Relaxed structures: Rh5PtNi2

One point defect at a time was put into Rh5PtNi2: Ni vacancy; O interstitial. The perfect cell has 32 atoms. Its lattice was held, and the atoms relaxed.

Rh5PtNi2 (I4/mmm), spin-polarized, relaxed in r2SCAN:
{"group": "I4/mmm", "cell": {"a": 5.31, "c": 7.559}, "sites": [["Ni", "4c", 0, 0.5, 0], ["Pt", "2b", 0, 0, 0.5], ["Rh", "2a", 0, 0, 0], ["Rh", "8f", 0.25, 0.25, 0.25]]}

Rh5PtNi2 (I4/mmm), spin-polarized, relaxed in PBEsol:
{"group": "I4/mmm", "cell": {"a": 5.279, "c": 7.508}, "sites": [["Ni", "4c", 0, 0.5, 0], ["Pt", "2b", 0, 0, 0.5], ["Rh", "2a", 0, 0, 0], ["Rh", "8f", 0.25, 0.25, 0.25]]}

A neutral Ni vacancy in Rh5PtNi2 (I4/mmm), 32-atom cell, spin-polarized, relaxed in r2SCAN:
{"group": "Fmmm", "cell": {"a": 10.62, "b": 10.62, "c": 15.119}, "sites": [["Ni", "4b", 0, 0, 0.5], ["Ni", "8e", 0.25, 0.25, 0], ["Ni", "8f", 0.25, 0.25, 0.25], ["Ni", "8i", 0, 0, 0.2494], ["Pt", "8c", 0, 0.25, 0.25], ["Pt", "8g", 0.2484, 0, 0], ["Rh", "8d", 0.25, 0, 0.25], ["Rh", "8h", 0, 0.2494, 0], ["Rh", "32p", 0.1239, 0.1244, 0.1239], ["Rh", "32p", 0.1253, 0.1249, 0.3747]]}

A neutral Ni vacancy in Rh5PtNi2 (I4/mmm), 32-atom cell, spin-polarized, relaxed in PBEsol:
{"group": "Fmmm", "cell": {"a": 10.559, "b": 10.559, "c": 15.016}, "sites": [["Ni", "4b", 0, 0, 0.5], ["Ni", "8e", 0.25, 0.25, 0], ["Ni", "8f", 0.25, 0.25, 0.25], ["Ni", "8i", 0, 0, 0.2493], ["Pt", "8c", 0, 0.25, 0.25], ["Pt", "8g", 0.2478, 0, 0], ["Rh", "8d", 0.25, 0, 0.25], ["Rh", "8h", 0, 0.2494, 0], ["Rh", "32p", 0.1238, 0.1242, 0.1239], ["Rh", "32p", 0.1254, 0.125, 0.3748]]}

A neutral O interstitial in Rh5PtNi2 (I4/mmm), 32-atom cell, spin-polarized, relaxed in r2SCAN:
{"group": "I-42m", "cell": {"a": 7.509, "c": 15.119}, "sites": [["Ni", "4e", 0, 0, 0.1252], ["Ni", "4e", 0, 0, 0.3677], ["Ni", "8h", 0, 0.5, 0.1276], ["O", "2b", 0, 0, 0.5], ["Pt", "8i", 0.2489, 0.2489, 0.8743], ["Rh", "8f", 0, 0.2448, 0], ["Rh", "8g", 0, 0.2726, 0.5], ["Rh", "8i", 0.2481, 0.2481, 0.1259], ["Rh", "16j", 0.0001, 0.2506, 0.7499]]}

A neutral O interstitial in Rh5PtNi2 (I4/mmm), 32-atom cell, spin-polarized, relaxed in PBEsol:
{"group": "I-42m", "cell": {"a": 7.466, "c": 15.016}, "sites": [["Ni", "4e", 0, 0, 0.1258], ["Ni", "4e", 0, 0, 0.3671], ["Ni", "8h", 0, 0.5, 0.1278], ["O", "2b", 0, 0, 0.5], ["Pt", "8i", 0.2486, 0.2486, 0.8742], ["Rh", "8f", 0, 0.2456, 0], ["Rh", "8g", 0, 0.271, 0.5], ["Rh", "8i", 0.2481, 0.2481, 0.1261], ["Rh", "16j", 0, 0.2506, 0.75]]}
